Relaxed structures: Ni3S2

The outermost plane of Ni on both faces of a (10-11) film of Ni3S2 was replaced by Ti, V or Cr. The film has 10 atoms in its cell. They relaxed, at the in-plane lattice that an earlier step gave it.

A (10-11) film of Ni3S2, about 8 Å thick, relaxed in PBE (VASP):
10
Lattice="4.0713 -0.0001 0 -0.0461 4.071 0 0 0 19.1538" pbc="T T F"
S 1.073 2.968 6.495
Ni 1.926 0.937 6.633
Ni 3.102 3.042 7.497
S 3.099 1.015 8.525
Ni 1.025 2.056 8.621
Ni 2.136 0.957 10.533
S 1.072 3.02 10.629
Ni 3.098 3.045 11.656
Ni 1.007 1.846 12.521
S 3.048 1.015 12.659

A (10-11) film of Ni3S2, about 8 Å thick, relaxed in PBEsol (SIESTA):
10
Lattice="4.0713 -0.0001 0 -0.0461 4.071 0 0 0 19.1538" pbc="T T F"
S 1.075 2.965 6.57
Ni 1.938 0.926 6.719
Ni 3.106 3.029 7.558
S 3.129 0.998 8.557
Ni 1.026 2.051 8.646
Ni 2.131 0.958 10.508
S 1.055 3.049 10.597
Ni 3.086 3.049 11.595
Ni 0.996 1.858 12.435
S 3.045 1.017 12.584

A (10-11) film of Ni3S2, about 8 Å thick, with V for the outermost Ni, spin-polarized, relaxed in PBE (VASP):
10
Lattice="4.0713 -0.0001 0 -0.0461 4.071 0 0 0 19.1648" pbc="T T F"
S 0.946 2.966 6.29
V 1.996 0.939 6.508
Ni 3.128 3.065 7.422
S 3.103 1.02 8.552
Ni 1.046 2.033 8.561
Ni 2.113 0.978 10.603
S 1.077 3.024 10.613
Ni 3.121 3.072 11.742
V 1.008 1.915 12.657
S 3.047 0.889 12.875

A (10-11) film of Ni3S2, about 8 Å thick, with V for the outermost Ni, spin-polarized, relaxed in PBEsol (SIESTA):
10
Lattice="4.0713 -0.0001 0 -0.0461 4.071 0 0 0 19.1648" pbc="T T F"
S 0.963 2.928 6.398
V 2.009 0.899 6.612
Ni 3.133 3.045 7.501
S 3.157 0.996 8.605
Ni 1.07 2.044 8.58
Ni 2.123 1.003 10.585
S 1.052 3.077 10.56
Ni 3.101 3.077 11.664
V 0.968 1.929 12.553
S 3.009 0.905 12.766

A (10-11) film of Ni3S2, about 8 Å thick, with Cr for the outermost Ni, spin-polarized, relaxed in PBE (VASP):
10
Lattice="4.0713 -0.0001 0 -0.0461 4.071 0 0 0 19.1648" pbc="T T F"
S 0.953 2.983 6.365
Cr 2.003 0.961 6.466
Ni 3.094 3.063 7.482
S 3.088 1.014 8.548
Ni 1.037 2.046 8.573
Ni 2.126 0.969 10.592
S 1.071 3.008 10.617
Ni 3.12 3.037 11.683
Cr 1.03 1.922 12.699
S 3.064 0.896 12.8

A (10-11) film of Ni3S2, about 8 Å thick, with Cr for the outermost Ni, spin-polarized, relaxed in PBEsol (SIESTA):
10
Lattice="4.0713 -0.0001 0 -0.0461 4.071 0 0 0 19.1648" pbc="T T F"
S 0.976 2.96 6.468
Cr 2.015 0.934 6.562
Ni 3.103 3.04 7.55
S 3.127 0.993 8.588
Ni 1.051 2.042 8.595
Ni 2.122 0.983 10.57
S 1.05 3.047 10.576
Ni 3.097 3.047 11.615
Cr 1.003 1.935 12.603
S 3.041 0.918 12.697
